MoSnPt2S8 (C2/m)

MoSnPt2S8 was built from TiSnPt2S8 (C2/m; itself made from SnS2 by substitution) by replacing Ti by Mo.

How was it computed?
PBE: plane-wave DFT (VASP), gave the structure
PET-OMat-S: machine-learned potential, relaxed for itself

Computing times, on virtual CPUs of a shared server
Method | k-points | One run
PBE (VASP) | 6×6×6 | 4.2 min on 16 CPUs
PET-OMat-S | n/a | under 1 s on 1 CPU
One run is the wall time to compute the 12-atom cell from scratch, at fixed geometry with those k-points, plus any analysis of its bands, orbitals and charges, which differs between methods.

A machine-learned potential finds that this structure, once disturbed, distorts and gains at least 16 meV per atom. The density of states is a broadened average over interpolated bands, and can be 20% or more from the value at the Fermi level itself. The formation energy's elemental references include the S8 molecule. The spins were started parallel, and another order may lie lower.

Where are the atoms?
The crystal is monoclinic (C2/m). Its primitive cell in POSCAR format:
MoSnPt2S8
1.0
-3.5818 -2.0455 6.0671
0.1638 4.1215 6.0671
-3.4877 2.1184 -6.0903
S Mo Sn Pt
8 1 1 2
Direct
0.2482 0.7323 0.254
0.7323 0.2482 0.254
0.2454 0.2454 0.7789
0.2565 0.2565 0.2258
0.7518 0.2677 0.746
0.2677 0.7518 0.746
0.7546 0.7546 0.2211
0.7435 0.7435 0.7742
0.5 0.5 0.5
0.5 0.5 0
0.5 0 0
0 0.5 0

What is known of its stability?
At 0 K, PET-OMat-S finds it unstable, with imaginary vibration at the zone centre (down to 94i cm⁻¹).

What does the calculation predict?
Property | PBE | PET-OMat-S
Formation energy (eV/atom) | −0.330 | −0.356
Spin moment per atom (μB) | 0.16 | n/a
Volume per atom (Å³) | 22.21 | 22.09
Bulk modulus (GPa) | n/a | 42
Density of states within 0.4 eV of E_F (states/eV per atom) | 0.32 | n/a

It has no band gap in PBE, and the states at the Fermi level are mainly Mo d and S p.